Relaxed structures: ScHfCu

Films of ScHfCu with (110) faces were cut to different thicknesses. Each has the bulk's composition, and bare surfaces. The in-plane lattice was held at the bulk's, and all atoms relaxed.

The (110) surface of ScHfCu (I4mm), 4.4 Å film, relaxed in r2SCAN:
6
Lattice="4.4856 0 0 -2.2428 5.6487 0 0 0 15.2188" pbc="T T F"
Sc 0 5.623 6.531
Hf 0 2.182 6.638
Cu 2.243 3.886 6.708
Cu 0 3.886 8.511
Hf 2.243 2.182 8.581
Sc 2.243 5.623 8.687

The (110) surface of ScHfCu (I4mm), 4.4 Å film, relaxed in PBEsol:
6
Lattice="4.4373 0 0 -2.2186 5.5932 0 0 0 15.2188" pbc="T T F"
Sc 0 5.569 6.522
Hf 0 2.144 6.643
Cu 2.219 3.863 6.721
Cu 0 3.863 8.498
Hf 2.219 2.144 8.576
Sc 2.219 5.569 8.697

The (110) surface of ScHfCu (I4mm), 6.7 Å film, relaxed in r2SCAN:
9
Lattice="4.4856 0 0 -2.2428 5.6487 0 0 0 17.4375" pbc="T T F"
Sc 0 5.581 6.392
Cu 2.243 3.823 6.635
Hf 0 2.328 6.797
Hf 2.243 1.953 8.719
Cu 0 4.114 8.719
Sc 2.243 5.544 8.719
Hf 0 2.328 10.641
Cu 2.243 3.823 10.802
Sc 0 5.581 11.045

The (110) surface of ScHfCu (I4mm), 6.7 Å film, relaxed in PBEsol:
9
Lattice="4.4373 0 0 -2.2186 5.5932 0 0 0 17.4375" pbc="T T F"
Sc 0 5.52 6.414
Cu 2.219 3.798 6.668
Hf 0 2.29 6.776
Hf 2.219 1.947 8.719
Cu 0 4.051 8.719
Sc 2.219 5.517 8.719
Hf 0 2.29 10.661
Cu 2.219 3.798 10.769
Sc 0 5.52 11.023

The (110) surface of ScHfCu (I4mm), 8.9 Å film, relaxed in r2SCAN:
12
Lattice="4.4856 0 0 -2.2428 5.6487 0 0 0 19.6563" pbc="T T F"
Sc 0 5.606 6.451
Cu 2.243 3.806 6.633
Hf 0 2.32 6.702
Sc 2.243 5.597 8.637
Hf 2.243 2.086 8.737
Cu 0 3.969 8.689
Hf 0 2.086 10.919
Cu 2.243 3.969 10.968
Sc 0 5.597 11.019
Hf 2.243 2.32 12.954
Cu 0 3.806 13.023
Sc 2.243 5.606 13.206

The (110) surface of ScHfCu (I4mm), 8.9 Å film, relaxed in PBEsol:
12
Lattice="4.4373 0 0 -2.2186 5.5932 0 0 0 19.6563" pbc="T T F"
Sc 0 5.545 6.478
Hf 0 2.284 6.717
Cu 2.219 3.781 6.66
Hf 2.219 2.058 8.74
Cu 0 3.929 8.709
Sc 2.219 5.557 8.657
Hf 0 2.058 10.917
Cu 2.219 3.929 10.948
Sc 0 5.557 10.999
Hf 2.219 2.284 12.94
Cu 0 3.781 12.997
Sc 2.219 5.545 13.178

The (110) surface of ScHfCu (I4mm), 11.1 Å film, relaxed in r2SCAN:
15
Lattice="4.4856 0 0 -2.2428 5.6487 0 0 0 21.8751" pbc="T T F"
Sc 0 5.6 6.45
Cu 2.243 3.822 6.634
Hf 0 2.309 6.698
Hf 2.243 2.074 8.71
Cu 0 3.988 8.663
Sc 2.243 5.609 8.665
Hf 0 2.224 10.938
Cu 2.243 3.817 10.938
Sc 0 5.614 10.938
Hf 2.243 2.074 13.165
Cu 0 3.988 13.212
Sc 2.243 5.609 13.21
Hf 0 2.309 15.177
Cu 2.243 3.822 15.241
Sc 0 5.6 15.425

The (110) surface of ScHfCu (I4mm), 11.1 Å film, relaxed in PBEsol:
15
Lattice="4.4373 0 0 -2.2186 5.5932 0 0 0 21.8751" pbc="T T F"
Sc 0 5.544 6.483
Hf 0 2.273 6.73
Cu 2.219 3.797 6.669
Hf 2.219 2.049 8.725
Cu 0 3.945 8.692
Sc 2.219 5.566 8.694
Hf 0 2.174 10.938
Cu 2.219 3.797 10.938
Sc 0 5.568 10.938
Hf 2.219 2.049 13.15
Cu 0 3.945 13.183
Sc 2.219 5.566 13.181
Hf 0 2.273 15.145
Cu 2.219 3.797 15.206
Sc 0 5.544 15.392
